Relaxed structures: CoCu

Superlattices of CoCu and NiCu were built with (11-20) interfaces. Each has n planes of Co and then n of Ni, and n was varied. Each stands free: its atoms and lattice relaxed, so the two kinds of layer share one in-plane lattice. The two pure crystals are given unstrained, in the same structure.

NiCu (P-3m1), spin-polarized, relaxed in PBE (VASP):
{"group": "P-3m1", "cell": {"a": 2.516, "c": 8.328}, "sites": [["Cu", "2d", "1/3", "2/3", 0.8717], ["Ni", "2d", "1/3", "2/3", 0.3793]]}
